Relaxed structures: Y2NiPdAs2

A uniaxial stress strained Y2NiPdAs2 along [010]. Positive strain is tensile. Indices refer to the conventional cell of the ordered crystal (Pmc21). On the hexagonal axes of the simpler crystal in which Pd and Ni aren't told apart, [010] is of the type <10-10>. The atoms and the rest of the lattice relaxed, so that the only stress is the imposed one.

Y2NiPdAs2 (Pmc21), relaxed in r2SCAN (VASP):
{"group": "Pmc2_1", "cell": {"a": 4.148, "b": 7.235, "c": 7.647}, "sites": [["As", "2a", 0, 0.1809, 0.7564], ["As", "2b", 0.5, 0.3512, 0.2548], ["Ni", "2b", 0.5, 0.3276, 0.7447], ["Pd", "2a", 0, 0.1617, 0.2428], ["Y", "2a", 0, 0.4981, 0.5019], ["Y", "2b", 0.5, 0.0032, 0.4994]]}

Y2NiPdAs2 (Pmc21), relaxed in PBEsol (Quantum ESPRESSO):
{"group": "Pmc2_1", "cell": {"a": 4.138, "b": 7.223, "c": 7.444}, "sites": [["As", "2a", 0, 0.1791, 0.7692], ["As", "2b", 0.5, 0.3508, 0.2621], ["Ni", "2b", 0.5, 0.3273, 0.7388], ["Pd", "2a", 0, 0.1626, 0.2264], ["Y", "2a", 0, 0.4925, 0.5053], ["Y", "2b", 0.5, 0.0109, 0.498]]}

Y2NiPdAs2 (Pmc21), -0.8% uniaxial strain along [010], relaxed in r2SCAN (VASP):
{"group": "Pmc2_1", "cell": {"a": 4.161, "b": 7.178, "c": 7.67}, "sites": [["As", "2a", 0, 0.1806, 0.7527], ["As", "2b", 0.5, 0.3513, 0.2518], ["Ni", "2b", 0.5, 0.326, 0.748], ["Pd", "2a", 0, 0.1635, 0.247], ["Y", "2a", 0, 0.499, 0.5007], ["Y", "2b", 0.5, 0.0012, 0.4997]]}

Y2NiPdAs2 (Pmc21), -0.8% uniaxial strain along [010], relaxed in PBEsol (Quantum ESPRESSO):
{"group": "Pmc2_1", "cell": {"a": 4.15, "b": 7.167, "c": 7.476}, "sites": [["As", "2a", 0, 0.1794, 0.7679], ["As", "2b", 0.5, 0.3508, 0.2609], ["Ni", "2b", 0.5, 0.3258, 0.739], ["Pd", "2a", 0, 0.1638, 0.2291], ["Y", "2a", 0, 0.4925, 0.5047], ["Y", "2b", 0.5, 0.0084, 0.4984]]}

Y2NiPdAs2 (Pmc21), +0.8% uniaxial strain along [010], relaxed in r2SCAN (VASP):
{"group": "Pmc2_1", "cell": {"a": 4.135, "b": 7.293, "c": 7.621}, "sites": [["As", "2a", 0, 0.181, 0.7584], ["As", "2b", 0.5, 0.3514, 0.2567], ["Ni", "2b", 0.5, 0.3291, 0.7434], ["Pd", "2a", 0, 0.16, 0.2398], ["Y", "2a", 0, 0.4978, 0.5026], ["Y", "2b", 0.5, 0.0055, 0.4991]]}

Y2NiPdAs2 (Pmc21), +0.8% uniaxial strain along [010], relaxed in PBEsol (Quantum ESPRESSO):
{"group": "Pmc2_1", "cell": {"a": 4.126, "b": 7.282, "c": 7.413}, "sites": [["As", "2a", 0, 0.1787, 0.7705], ["As", "2b", 0.5, 0.351, 0.2631], ["Ni", "2b", 0.5, 0.3288, 0.7391], ["Pd", "2a", 0, 0.1614, 0.2236], ["Y", "2a", 0, 0.4924, 0.5061], ["Y", "2b", 0.5, 0.0139, 0.4976]]}

Y2NiPdAs2 (Pmc21), +1.6% uniaxial strain along [010], relaxed in r2SCAN (VASP):
{"group": "Pmc2_1", "cell": {"a": 4.122, "b": 7.351, "c": 7.597}, "sites": [["As", "2a", 0, 0.181, 0.7596], ["As", "2b", 0.5, 0.3514, 0.2581], ["Ni", "2b", 0.5, 0.3306, 0.7428], ["Pd", "2a", 0, 0.1585, 0.2374], ["Y", "2a", 0, 0.4979, 0.5033], ["Y", "2b", 0.5, 0.0076, 0.4987]]}

Y2NiPdAs2 (Pmc21), +1.6% uniaxial strain along [010], relaxed in PBEsol (Quantum ESPRESSO):
{"group": "Pmc2_1", "cell": {"a": 4.114, "b": 7.34, "c": 7.382}, "sites": [["As", "2a", 0, 0.1782, 0.7722], ["As", "2b", 0.5, 0.3513, 0.2638], ["Ni", "2b", 0.5, 0.3299, 0.7399], ["Pd", "2a", 0, 0.1606, 0.2201], ["Y", "2a", 0, 0.4918, 0.507], ["Y", "2b", 0.5, 0.0175, 0.497]]}

Y2NiPdAs2 (Pmc21), +1.6% uniaxial strain along [010], other dimensions held, relaxed in r2SCAN (VASP):
{"group": "Pmc2_1", "cell": {"a": 4.148, "b": 7.351, "c": 7.647}, "sites": [["As", "2a", 0, 0.1811, 0.7578], ["As", "2b", 0.5, 0.3515, 0.2567], ["Ni", "2b", 0.5, 0.3297, 0.7437], ["Pd", "2a", 0, 0.1592, 0.2401], ["Y", "2a", 0, 0.4982, 0.5027], ["Y", "2b", 0.5, 0.0058, 0.499]]}

Y2NiPdAs2 (Pmc21), +1.6% uniaxial strain along [010], other dimensions held, relaxed in PBEsol (Quantum ESPRESSO):
{"group": "Pmc2_1", "cell": {"a": 4.138, "b": 7.34, "c": 7.442}, "sites": [["As", "2a", 0, 0.1789, 0.7694], ["As", "2b", 0.5, 0.351, 0.2635], ["Ni", "2b", 0.5, 0.3297, 0.7388], ["Pd", "2a", 0, 0.1607, 0.2245], ["Y", "2a", 0, 0.4936, 0.5063], ["Y", "2b", 0.5, 0.0139, 0.4975]]}
